Y4GaN5 (Immm)

This crystal was built from Sc4GaN5 (Immm; itself made from ScN by substitution) by replacing Sc by Y.

Structure relaxed by HSE06 in our DFT code. Relaxed separately: r2SCAN (our DFT code), the machine-learned potential SevenNet-0 and OFR2 (VASP).

Computing times, on virtual CPUs of a shared AMD EPYC server
Method | k-points | One run
HSE06 (our DFT code) | 7×7×7 | 65 s on 6 CPUs
r2SCAN (our DFT code) | 9×9×9 | 1.7 min on 1 CPU
mBJ (VASP) | 9×9×9 | not given
OFR2 (VASP) | 9×9×9 | not given
DD-PBE0 (VASP) | 5×5×5 | not given
SevenNet-0 | n/a | under 1 s on 1 CPU
One run is the wall time to compute the 10-atom cell from scratch, at fixed geometry with those k-points, plus any analysis of its bands, orbitals and charges, which differs between methods. One run of DD-PBE0 (VASP) leaves out the run for its permittivity. Semilocal runs correct the energies, forces and stresses of HSE06 (our DFT code) for a coarse k-mesh, and a single run's time leaves them out.

A machine-learned potential finds that this structure, once disturbed, distorts and gains at least 27 meV per atom. OFR2 is an orbital-free form of r2SCAN, made for metals, which takes the density's Laplacian in place of the kinetic energy density. OFR2 typically makes a semiconductor's gap 1.0 eV too narrow.

The crystal is orthorhombic (Immm). Its primitive cell in POSCAR format:
Y4GaN5
1.0
-3.365 0 0
0 4.8414 0
1.6825 -2.4207 -8.3539
N Y Ga
5 4 1
Direct
0 0.5 0
0.591 0.091 0.182
0.2012 0.7012 0.4024
0.7988 0.2988 0.5976
0.409 0.909 0.818
0.5956 0.5956 0.1912
0.1968 0.1968 0.3936
0.8032 0.8032 0.6064
0.4044 0.4044 0.8088
0 0 0

Y has 6 N at 2.32 to 2.44 Å; Ga has 6 N at 2.27 to 2.42 Å.

At 0 K, HSE06 finds it unstable, with imaginary vibration at the zone centre (down to 235i cm⁻¹).

Property | Method and value
Band gap (eV) | HSE06 gives 1.63, r2SCAN gives 1.08, OFR2 gives 0.78
Formation energy (eV/atom) | HSE06 gives −1.381, r2SCAN gives −1.511, SevenNet-0 gives −1.346, OFR2 gives −1.537
Volume per atom (Å³) | HSE06 gives 13.61, r2SCAN gives 13.74, SevenNet-0 gives 13.91, OFR2 gives 13.55
Bulk modulus (GPa) | SevenNet-0 gives 154
Harmonic-mean electron mass (m_e) | OFR2 gives 0.277
Harmonic-mean hole mass (m_e) | r2SCAN gives 0.45, OFR2 gives 0.44

In HSE06 the gap is indirect.